Mn3Fe8Co (R32)

The starting structure is that of MnFe3 (P-6m2), with 1/9 of the Fe replaced by Co in one ordered arrangement.

The geometry is from PBEsol (VASP, 500 eV cutoff) under symmetry constraints. Values from the machine-learned potential PET-OMat-S follow a separate relaxation.

Computing times, on virtual CPUs of a shared server
Method | k-points | One run
PBEsol (VASP) | 10×10×10 | 1.9 min on 8 CPUs
r2SCAN+rVV10 (VASP) | 10×10×10 | 9.4 min on 16 CPUs
PET-OMat-S | n/a | under 1 s on 1 CPU
One run is the wall time to compute the 12-atom cell from scratch, at fixed geometry with those k-points, plus any analysis of its bands, orbitals and charges, which differs between methods.

The density of states is a broadened average over interpolated bands, and can be 20% or more from the value at the Fermi level itself. The properties listed below are for a state with no moment on Co, Fe or Mn. The formation energy's elemental references include antiferromagnetic fcc Mn. The k-mesh alone can make changes of about 3% in the density of states, so its trend here is hardly resolved.

Property | PBEsol | PET-OMat-S
Formation energy (eV/atom) | −0.032 | 0.040
Volume per atom (Å³) | 9.91 | 10.28
Bulk modulus (GPa) | n/a | 175
Density of states within 0.4 eV of E_F (states/eV per atom) | 1.27 | n/a

It has no band gap in PBEsol, and the states at the Fermi level are mainly Fe d. The force field MEAM disagrees on the volume per atom, giving 11.90 Å³.

At 0 K, PET-OMat-S finds no imaginary vibration in a supercell of 48 atoms.

data_Mn3Fe8Co
_symmetry_space_group_name_H-M 'R32'
_symmetry_Int_Tables_number 155
_cell_length_a 4.219
_cell_length_b 4.219
_cell_length_c 23.154
_cell_angle_alpha 90
_cell_angle_beta 90
_cell_angle_gamma 120
loop_
_atom_site_label
_atom_site_fract_x
_atom_site_fract_y
_atom_site_fract_z
Mn1 0 0 0.1672
Mn2 0 0 0.5
Fe1 0 0 0.3334
Fe2 0.3331 0.3332 0.0833
Co1 0 0 0